Relaxed structures: CaSeO4

In CaSeO4, one O atom in 16 (site 1 of 3) was replaced by N, F or S. All runs used one cell of 24 atoms, in which the atoms and the lattice relaxed.

CaSeO4 (Cmce), relaxed in HSE06:
{"group": "Cmce", "cell": {"a": 7.231, "b": 14.499, "c": 6.415}, "sites": [["Ca", "8f", 0, 0.1238, 0.8798], ["O", "8f", 0, 0.0413, 0.2119], ["O", "8f", 0, 0.2188, 0.2484], ["O", "16g", 0.177, 0.1189, 0.5439], ["Se", "8f", 0, 0.1239, 0.3856]]}

CaSeO4 (Cmce), relaxed in PBEsol:
{"group": "Cmce", "cell": {"a": 7.207, "b": 14.414, "c": 6.352}, "sites": [["Ca", "8f", 0, 0.1249, 0.8798], ["O", "8f", 0, 0.0388, 0.2077], ["O", "8f", 0, 0.219, 0.2394], ["O", "16g", 0.179, 0.1191, 0.5466], ["Se", "8f", 0, 0.1234, 0.3838]]}

CaSeO4 (Cmce), relaxed in r2SCAN:
{"group": "Cmce", "cell": {"a": 7.204, "b": 14.415, "c": 6.376}, "sites": [["Ca", "8f", 0, 0.1247, 0.8797], ["O", "8f", 0, 0.0389, 0.2101], ["O", "8f", 0, 0.2184, 0.2411], ["O", "16g", 0.1786, 0.1192, 0.5437], ["Se", "8f", 0, 0.1233, 0.3835]]}

CaSeO4 (Cmce), relaxed in r2SCAN+rVV10:
{"group": "Cmce", "cell": {"a": 7.164, "b": 14.32, "c": 6.349}, "sites": [["Ca", "8f", 0, 0.1252, 0.1206], ["O", "8f", 0, 0.0378, 0.7906], ["O", "8f", 0, 0.2184, 0.7621], ["O", "16g", 0.1795, 0.1193, 0.4569], ["Se", "8f", 0, 0.123, 0.6177]]}

N substituting for O (site 1 of 3) in CaSeO4 (Cmce), 1 in 16, spin-polarized, relaxed in HSE06:
24
Lattice="0 0.0367 -6.4466 -7.2232 0 0 -3.6116 7.3064 -0.0418" pbc="T T T"
O -4.895 1.747 -6.195
O -2.328 1.747 -6.195
Se -7.223 5.544 -5.747
Ca -7.223 1.853 -5.648
O -3.612 6.71 -5.06
O -3.612 4.128 -4.874
O -7.223 4.157 -4.885
O -7.223 6.732 -4.619
Ca -3.612 1.835 -4.022
Se -3.612 5.493 -3.968
O -5.933 1.813 -3.523
O -1.29 1.813 -3.523
O -9.552 5.531 -2.955
O -4.895 5.531 -2.955
Se -7.223 1.878 -2.511
Ca -7.223 5.528 -2.488
O -3.612 0.613 -1.888
O -7.223 3.277 -1.664
O -3.612 3.181 -1.625
N -7.223 0.576 -1.36
Se -3.612 1.797 -0.76
Ca -3.612 5.436 -0.771
O -8.504 5.6 -0.314
O -5.943 5.6 -0.314

N substituting for O (site 1 of 3) in CaSeO4 (Cmce), 1 in 16, spin-polarized, relaxed in PBEsol:
24
Lattice="0 0.0379 -6.3747 -7.1991 0 0 -3.5996 7.259 -0.043" pbc="T T T"
O -4.893 1.734 -6.114
O -2.306 1.734 -6.114
Se -7.199 5.52 -5.671
Ca -7.199 1.862 -5.593
O -3.6 6.708 -5.033
O -3.6 4.102 -4.876
O -7.199 4.132 -4.77
O -7.199 6.729 -4.54
Ca -3.6 1.839 -3.978
Se -3.6 5.471 -3.937
O -5.899 1.814 -3.497
O -1.3 1.814 -3.497
O -9.506 5.492 -2.904
O -4.892 5.492 -2.904
Se -7.199 1.847 -2.459
Ca -7.199 5.47 -2.462
O -3.6 0.569 -1.902
O -3.6 3.161 -1.669
O -7.199 3.251 -1.572
N -7.199 0.531 -1.323
Se -3.6 1.774 -0.771
Ca -3.6 5.391 -0.766
O -8.489 5.563 -0.329
O -5.909 5.563 -0.329

N substituting for O (site 1 of 3) in CaSeO4 (Cmce), 1 in 16, spin-polarized, relaxed in r2SCAN:
24
Lattice="0 0.0366 -6.3999 -7.1977 0 0 -3.5989 7.2658 -0.0416" pbc="T T T"
O -4.889 1.737 -6.152
O -2.309 1.737 -6.152
Se -7.198 5.526 -5.691
Ca -7.198 1.857 -5.612
O -3.599 6.712 -5.031
O -3.599 4.113 -4.89
O -7.198 4.143 -4.801
O -7.198 6.732 -4.571
Ca -3.599 1.839 -3.994
Se -3.599 5.472 -3.953
O -5.901 1.82 -3.495
O -1.297 1.82 -3.495
O -9.507 5.487 -2.934
O -4.888 5.487 -2.934
Se -7.198 1.857 -2.474
Ca -7.198 5.481 -2.469
O -3.599 0.572 -1.891
O -3.599 3.154 -1.662
O -7.198 3.249 -1.588
N -7.198 0.533 -1.348
Se -3.599 1.774 -0.771
Ca -3.599 5.388 -0.766
O -8.484 5.569 -0.311
O -5.911 5.569 -0.311

N substituting for O (site 1 of 3) in CaSeO4 (Cmce), 1 in 16, spin-polarized, relaxed in r2SCAN+rVV10:
24
Lattice="0 0.0365 -6.3711 -7.1599 0 0 -3.5799 7.2184 -0.0415" pbc="T T T"
O -4.869 1.725 -6.129
O -2.29 1.725 -6.129
Se -7.16 5.495 -5.658
Ca -7.16 1.848 -5.586
O -3.58 6.687 -5.01
O -3.58 4.088 -4.89
O -7.16 4.116 -4.762
O -7.16 6.704 -4.544
Ca -3.58 1.834 -3.979
Se -3.58 5.44 -3.942
O -5.863 1.816 -3.474
O -1.297 1.816 -3.474
O -9.451 5.445 -2.925
O -4.869 5.445 -2.925
Se -7.16 1.843 -2.454
Ca -7.16 5.438 -2.456
O -3.58 0.552 -1.89
O -3.58 3.132 -1.674
O -7.16 3.226 -1.554
N -7.16 0.512 -1.341
Se -3.58 1.757 -0.776
Ca -3.58 5.345 -0.765
O -8.446 5.535 -0.307
O -5.874 5.535 -0.307

F substituting for O (site 1 of 3) in CaSeO4 (Cmce), 1 in 16, spin-polarized, relaxed in HSE06:
24
Lattice="0 0.1763 -6.5262 -7.2568 0 0 -3.6284 7.3376 -0.2014" pbc="T T T"
O -4.906 1.897 -6.372
O -2.351 1.897 -6.372
Ca -7.257 2.076 -5.951
Se -7.257 5.708 -5.932
O -7.257 4.325 -5.063
O -3.628 6.809 -5.1
O -3.628 4.218 -4.954
O -7.257 6.886 -4.795
Ca -3.628 1.926 -4.189
Se -3.628 5.574 -4.035
O -5.958 2.064 -3.801
O -1.298 2.064 -3.801
O -9.599 5.616 -3.02
O -4.914 5.616 -3.02
Se -7.257 1.895 -2.789
Ca -7.257 5.63 -2.622
O -3.628 0.683 -2.019
O -7.257 3.124 -1.692
O -3.628 3.243 -1.694
F -7.257 0.349 -1.006
Se -3.628 1.842 -0.858
Ca -3.628 5.491 -0.79
O -8.53 5.616 -0.428
O -5.984 5.616 -0.428

F substituting for O (site 1 of 3) in CaSeO4 (Cmce), 1 in 16, spin-polarized, relaxed in PBEsol:
24
Lattice="0 0.1518 -6.4509 -7.2296 0 0 -3.6148 7.2643 -0.1736" pbc="T T T"
O -4.902 1.847 -6.268
O -2.327 1.847 -6.268
Ca -7.23 2.013 -5.839
Se -7.23 5.63 -5.836
O -3.615 6.797 -5.06
O -3.615 4.184 -4.959
O -7.23 4.246 -4.931
O -7.23 6.825 -4.692
Ca -3.615 1.911 -4.124
Se -3.615 5.536 -3.995
O -5.919 2.053 -3.747
O -1.311 2.053 -3.747
O -9.552 5.56 -2.959
O -4.908 5.56 -2.959
Se -7.23 1.858 -2.714
Ca -7.23 5.514 -2.578
O -3.615 0.617 -2.015
O -3.615 3.199 -1.729
O -7.23 3.108 -1.604
F -7.23 0.33 -0.996
Se -3.615 1.798 -0.851
Ca -3.615 5.399 -0.77
O -8.513 5.553 -0.426
O -5.946 5.553 -0.426

F substituting for O (site 1 of 3) in CaSeO4 (Cmce), 1 in 16, spin-polarized, relaxed in r2SCAN:
24
Lattice="0 0.1505 -6.4816 -7.2281 0 0 -3.614 7.2622 -0.173" pbc="T T T"
O -4.897 1.85 -6.316
O -2.331 1.85 -6.316
Ca -7.228 1.992 -5.865
Se -7.228 5.624 -5.861
O -3.614 6.797 -5.069
O -7.228 4.246 -4.968
O -3.614 4.194 -4.969
O -7.228 6.818 -4.73
Ca -3.614 1.907 -4.145
Se -3.614 5.54 -4.014
O -5.921 2.054 -3.748
O -1.307 2.054 -3.748
O -9.552 5.562 -2.991
O -4.904 5.562 -2.991
Se -7.228 1.869 -2.73
Ca -7.228 5.514 -2.588
O -3.614 0.617 -2.008
O -3.614 3.188 -1.728
O -7.228 3.108 -1.626
F -7.228 0.318 -0.997
Se -3.614 1.796 -0.857
Ca -3.614 5.392 -0.772
O -8.508 5.549 -0.408
O -5.948 5.549 -0.408

F substituting for O (site 1 of 3) in CaSeO4 (Cmce), 1 in 16, spin-polarized, relaxed in r2SCAN+rVV10:
24
Lattice="0 0.1424 -6.4509 -7.1892 0 0 -3.5946 7.2037 -0.1645" pbc="T T T"
O -4.877 1.825 -6.285
O -2.312 1.825 -6.285
Ca -7.189 1.961 -5.82
Se -7.189 5.575 -5.824
O -3.595 4.167 -4.969
O -3.595 6.769 -5.048
O -7.189 4.201 -4.923
O -7.189 6.77 -4.697
Ca -3.595 1.897 -4.12
Se -3.595 5.505 -4.002
O -5.883 2.044 -3.715
O -1.307 2.044 -3.715
O -9.496 5.519 -2.979
O -4.883 5.519 -2.979
Se -7.189 1.847 -2.7
Ca -7.189 5.442 -2.571
O -3.595 0.587 -2
O -3.595 3.155 -1.74
O -7.189 3.083 -1.592
F -7.189 0.309 -0.998
Se -3.595 1.769 -0.856
Ca -3.595 5.333 -0.767
O -8.469 5.504 -0.4
O -5.909 5.504 -0.4

S substituting for O (site 1 of 3) in CaSeO4 (Cmce), 1 in 16, relaxed in HSE06:
24
Lattice="0 0.2389 -6.4584 -7.1675 0 0 -3.5837 7.8701 -0.2725" pbc="T T T"
O -4.859 2.072 -6.249
O -2.309 2.072 -6.249
Ca -7.167 2.703 -5.878
Se -7.167 6.299 -5.917
O -3.584 6.973 -5.086
O -3.584 4.397 -4.975
O -7.167 4.911 -5.048
O -7.167 7.477 -4.784
Ca -3.584 2.078 -4.091
Se -3.584 5.743 -4.026
O -5.902 2.414 -3.793
O -1.266 2.414 -3.793
O -9.475 5.729 -2.993
O -4.86 5.729 -2.993
Se -7.167 2.316 -2.743
Ca -7.167 6.1 -2.654
O -3.584 0.729 -1.953
O -3.584 3.299 -1.67
O -7.167 3.616 -1.727
S -7.167 0.609 -1.595
Se -3.584 1.903 -0.812
Ca -3.584 5.49 -0.776
O -8.444 6.117 -0.481
O -5.89 6.117 -0.481

S substituting for O (site 1 of 3) in CaSeO4 (Cmce), 1 in 16, relaxed in PBEsol:
24
Lattice="0 0.2136 -6.3967 -7.1368 0 0 -3.5684 7.7807 -0.2426" pbc="T T T"
O -4.853 2.008 -6.16
O -2.284 2.008 -6.16
Ca -7.137 2.637 -5.8
Se -7.137 6.213 -5.833
O -3.568 4.341 -4.977
O -3.568 6.949 -5.044
O -7.137 4.816 -4.94
O -7.137 7.402 -4.684
Ca -3.568 2.051 -4.042
Se -3.568 5.69 -3.991
O -5.862 2.384 -3.755
O -1.275 2.384 -3.755
O -9.422 5.649 -2.937
O -4.852 5.649 -2.937
Se -7.137 2.275 -2.686
Ca -7.137 6.008 -2.607
O -3.568 0.673 -1.958
O -3.568 3.261 -1.692
O -7.137 3.587 -1.65
S -7.137 0.554 -1.538
Se -3.568 1.86 -0.804
Ca -3.568 5.421 -0.767
O -8.425 6.056 -0.478
O -5.849 6.056 -0.478

S substituting for O (site 1 of 3) in CaSeO4 (Cmce), 1 in 16, relaxed in r2SCAN:
24
Lattice="0 0.1923 -6.4229 -7.1499 0 0 -3.575 7.7565 -0.2184" pbc="T T T"
O -4.855 1.996 -6.19
O -2.295 1.996 -6.19
Ca -7.15 2.587 -5.803
Se -7.15 6.168 -5.836
O -3.575 4.334 -4.984
O -3.575 6.934 -5.039
O -7.15 4.78 -4.949
O -7.15 7.359 -4.705
Ca -3.575 2.032 -4.05
Se -3.575 5.672 -4.002
O -5.877 2.351 -3.737
O -1.273 2.351 -3.737
O -9.443 5.626 -2.964
O -4.857 5.626 -2.964
Se -7.15 2.253 -2.683
Ca -7.15 5.975 -2.599
O -3.575 0.666 -1.934
O -3.575 3.246 -1.686
O -7.15 3.562 -1.661
S -7.15 0.543 -1.533
Se -3.575 1.857 -0.798
Ca -3.575 5.421 -0.765
O -8.433 6.025 -0.443
O -5.866 6.025 -0.443

S substituting for O (site 1 of 3) in CaSeO4 (Cmce), 1 in 16, relaxed in r2SCAN+rVV10:
24
Lattice="0 0.1663 -6.3975 -7.1125 0 0 -3.5562 7.661 -0.1893" pbc="T T T"
O -4.834 1.942 -6.156
O -2.278 1.942 -6.156
Ca -7.112 2.502 -5.754
Se -7.112 6.068 -5.788
O -3.556 4.286 -4.983
O -3.556 6.893 -5.007
O -7.112 4.685 -4.897
O -7.112 7.262 -4.659
Ca -3.556 1.999 -4.025
Se -3.556 5.617 -3.988
O -5.839 2.305 -3.698
O -1.273 2.305 -3.698
O -9.387 5.55 -2.953
O -4.838 5.55 -2.953
Se -7.112 2.209 -2.646
Ca -7.112 5.885 -2.566
O -3.556 0.628 -1.922
O -3.556 3.203 -1.688
O -7.112 3.516 -1.622
S -7.112 0.502 -1.498
Se -3.556 1.821 -0.79
Ca -3.556 5.356 -0.759
O -8.396 5.951 -0.418
O -5.829 5.951 -0.418
